Relaxed structures: YAg5

One point defect at a time was put into YAg5: Y vacancy; Ag-on-Y antisite; Y-on-Ag antisite (6-fold site). The perfect cell has 24 atoms. Its lattice was held, and the atoms relaxed.

A neutral Y vacancy in YAg5 (F-43m), 24-atom cell, relaxed in r2SCAN:
{"group": "P-43m", "cell": {"a": 7.757}, "sites": [["Ag", "4e", 0.2559, 0.2559, 0.2559], ["Ag", "4e", 0.3747, 0.3747, 0.6253], ["Ag", "12i", 0.1237, 0.1237, 0.6259], ["Y", "3c", 0, 0.5, 0.5]]}

A neutral Y vacancy in YAg5 (F-43m), 24-atom cell, relaxed in PBEsol:
{"group": "P-43m", "cell": {"a": 7.67}, "sites": [["Ag", "4e", 0.2553, 0.2553, 0.2553], ["Ag", "4e", 0.3748, 0.3748, 0.6252], ["Ag", "12i", 0.1237, 0.1237, 0.6262], ["Y", "3c", 0, 0.5, 0.5]]}

A neutral Ag-on-Y antisite in YAg5 (F-43m), 24-atom cell, relaxed in r2SCAN:
{"group": "P-43m", "cell": {"a": 7.757}, "sites": [["Ag", "1a", 0, 0, 0], ["Ag", "4e", 0.2513, 0.2513, 0.2513], ["Ag", "4e", 0.3748, 0.3748, 0.6252], ["Ag", "12i", 0.1228, 0.1228, 0.628], ["Y", "3c", 0, 0.5, 0.5]]}

A neutral Ag-on-Y antisite in YAg5 (F-43m), 24-atom cell, relaxed in PBEsol:
{"group": "P-43m", "cell": {"a": 7.67}, "sites": [["Ag", "1a", 0, 0, 0], ["Ag", "4e", 0.2499, 0.2499, 0.2499], ["Ag", "4e", 0.3749, 0.3749, 0.6251], ["Ag", "12i", 0.1228, 0.1228, 0.6283], ["Y", "3c", 0, 0.5, 0.5]]}

A neutral Y-on-Ag antisite (6-fold site) in YAg5 (F-43m), 24-atom cell, relaxed in r2SCAN:
{"group": "R3m", "cell": {"a": 10.97, "c": 13.435}, "sites": [["Ag", "3a", 0, 0, 0.2453], ["Ag", "9b", 0.0056, 0.5028, 0.249], ["Ag", "9b", 0.0845, 0.1689, 0.7962], ["Ag", "9b", 0.1671, 0.3342, 0.9573], ["Ag", "9b", 0.1695, 0.0847, 0.4573], ["Ag", "18c", 0.0847, 0.4169, 0.7906], ["Y", "3a", 0, 0, 0.0004], ["Y", "3a", 0, 0, 0.6259], ["Y", "9b", 0.019, 0.5095, 0.0017]]}

A neutral Y-on-Ag antisite (6-fold site) in YAg5 (F-43m), 24-atom cell, relaxed in PBEsol:
{"group": "R3m", "cell": {"a": 10.847, "c": 13.284}, "sites": [["Ag", "3a", 0, 0, 0.2459], ["Ag", "9b", 0.004, 0.502, 0.2492], ["Ag", "9b", 0.0843, 0.1687, 0.7957], ["Ag", "9b", 0.1669, 0.3338, 0.9574], ["Ag", "9b", 0.1689, 0.0845, 0.457], ["Ag", "18c", 0.0843, 0.4166, 0.7909], ["Y", "3a", 0, 0, 0.0011], ["Y", "3a", 0, 0, 0.6256], ["Y", "9b", 0.0184, 0.5092, 0.0014]]}
